Relaxed structures: SrMg5

In SrMg5, every Mg atom was replaced by Zn or Ag. Each began in the structure of SrMg5, and the atoms and the lattice relaxed within its symmetry.

SrMg5 (P6/mmm), relaxed in AM05 (VASP):
{"group": "P6/mmm", "cell": {"a": 6.151, "c": 5.033}, "sites": [["Mg", "2c", "1/3", "2/3", 0], ["Mg", "3g", 0, 0.5, 0.5], ["Sr", "1a", 0, 0, 0]]}

SrMg5 (P6/mmm), relaxed in vdW-DF2 (VASP):
{"group": "P6/mmm", "cell": {"a": 6.196, "c": 5.054}, "sites": [["Mg", "2c", "1/3", "2/3", 0], ["Mg", "3g", 0, 0.5, 0.5], ["Sr", "1a", 0, 0, 0]]}

SrMg5 (P6/mmm), relaxed in r2SCAN+SOC (our DFT code):
{"group": "P6/mmm", "cell": {"a": 6.193, "c": 5.031}, "sites": [["Mg", "2c", "1/3", "2/3", 0], ["Mg", "3g", 0, 0.5, 0.5], ["Sr", "1a", 0, 0, 0]]}

SrMg5 (P6/mmm), relaxed in LDA (SIESTA):
{"group": "P6/mmm", "cell": {"a": 6.025, "c": 4.958}, "sites": [["Mg", "2c", "1/3", "2/3", 0], ["Mg", "3g", 0, 0.5, 0.5], ["Sr", "1a", 0, 0, 0]]}

SrZn5 (P6/mmm), relaxed in AM05 (VASP):
{"group": "P6/mmm", "cell": {"a": 5.428, "c": 4.197}, "sites": [["Sr", "1a", 0, 0, 0], ["Zn", "2c", "1/3", "2/3", 0], ["Zn", "3g", 0, 0.5, 0.5]]}

SrZn5 (P6/mmm), relaxed in HISS (our DFT code):
{"group": "P6/mmm", "cell": {"a": 5.525, "c": 4.269}, "sites": [["Sr", "1a", 0, 0, 0], ["Zn", "2c", "1/3", "2/3", 0], ["Zn", "3g", 0, 0.5, 0.5]]}

SrAg5 (P6/mmm), relaxed in AM05 (VASP):
{"group": "P6/mmm", "cell": {"a": 5.637, "c": 4.573}, "sites": [["Ag", "2c", "1/3", "2/3", 0], ["Ag", "3g", 0, 0.5, 0.5], ["Sr", "1a", 0, 0, 0]]}

SrAg5 (P6/mmm), relaxed in vdW-DF2 (VASP):
{"group": "P6/mmm", "cell": {"a": 5.931, "c": 4.832}, "sites": [["Ag", "2c", "1/3", "2/3", 0], ["Ag", "3g", 0, 0.5, 0.5], ["Sr", "1a", 0, 0, 0]]}

SrAg5 (P6/mmm), relaxed in r2SCAN+SOC (our DFT code):
{"group": "P6/mmm", "cell": {"a": 5.703, "c": 4.601}, "sites": [["Ag", "2c", "1/3", "2/3", 0], ["Ag", "3g", 0, 0.5, 0.5], ["Sr", "1a", 0, 0, 0]]}

SrAg5 (P6/mmm), relaxed in HISS (our DFT code):
{"group": "P6/mmm", "cell": {"a": 5.777, "c": 4.652}, "sites": [["Ag", "2c", "1/3", "2/3", 0], ["Ag", "3g", 0, 0.5, 0.5], ["Sr", "1a", 0, 0, 0]]}

SrAg5 (P6/mmm), relaxed in HSE06 (our DFT code):
{"group": "P6/mmm", "cell": {"a": 5.774, "c": 4.639}, "sites": [["Ag", "2c", "1/3", "2/3", 0], ["Ag", "3g", 0, 0.5, 0.5], ["Sr", "1a", 0, 0, 0]]}

SrAg5 (P6/mmm), relaxed in LDA (SIESTA):
{"group": "P6/mmm", "cell": {"a": 5.558, "c": 4.54}, "sites": [["Ag", "2c", "1/3", "2/3", 0], ["Ag", "3g", 0, 0.5, 0.5], ["Sr", "1a", 0, 0, 0]]}

SrAg5 (P6/mmm), held on the lattice of SrMg5, relaxed in r2SCAN (our DFT code):
{"group": "P6/mmm", "cell": {"a": 6.191, "c": 5.036}, "sites": [["Ag", "2c", "1/3", "2/3", 0], ["Ag", "3g", 0, 0.5, 0.5], ["Sr", "1a", 0, 0, 0]]}

SrAg5 (P6/mmm), held on the lattice of SrMg5, relaxed in PBEsol (our DFT code):
{"group": "P6/mmm", "cell": {"a": 6.139, "c": 5.023}, "sites": [["Ag", "2c", "1/3", "2/3", 0], ["Ag", "3g", 0, 0.5, 0.5], ["Sr", "1a", 0, 0, 0]]}

SrAg5 (P6/mmm), held on the lattice of SrMg5, relaxed in AM05 (VASP):
{"group": "P6/mmm", "cell": {"a": 6.151, "c": 5.033}, "sites": [["Ag", "2c", "1/3", "2/3", 0], ["Ag", "3g", 0, 0.5, 0.5], ["Sr", "1a", 0, 0, 0]]}

SrAg5 (P6/mmm), held on the lattice of SrMg5, relaxed in vdW-DF2 (VASP):
{"group": "P6/mmm", "cell": {"a": 6.196, "c": 5.053}, "sites": [["Ag", "2c", "1/3", "2/3", 0], ["Ag", "3g", 0, 0.5, 0.5], ["Sr", "1a", 0, 0, 0]]}

SrAg5 (P6/mmm), held on the lattice of SrMg5, relaxed in r2SCAN+SOC (our DFT code):
{"group": "P6/mmm", "cell": {"a": 6.193, "c": 5.031}, "sites": [["Ag", "2c", "1/3", "2/3", 0], ["Ag", "3g", 0, 0.5, 0.5], ["Sr", "1a", 0, 0, 0]]}

SrAg5 (P6/mmm), held on the lattice of SrMg5, relaxed in HISS (our DFT code):
{"group": "P6/mmm", "cell": {"a": 6.232, "c": 5.039}, "sites": [["Ag", "2c", "1/3", "2/3", 0], ["Ag", "3g", 0, 0.5, 0.5], ["Sr", "1a", 0, 0, 0]]}

SrAg5 (P6/mmm), held on the lattice of SrMg5, relaxed in HSE06 (our DFT code):
{"group": "P6/mmm", "cell": {"a": 6.222, "c": 5.028}, "sites": [["Ag", "2c", "1/3", "2/3", 0], ["Ag", "3g", 0, 0.5, 0.5], ["Sr", "1a", 0, 0, 0]]}

SrAg5 (P6/mmm), held on the lattice of SrMg5, relaxed in LDA (SIESTA):
{"group": "P6/mmm", "cell": {"a": 6.025, "c": 4.959}, "sites": [["Ag", "2c", "1/3", "2/3", 0], ["Ag", "3g", 0, 0.5, 0.5], ["Sr", "1a", 0, 0, 0]]}
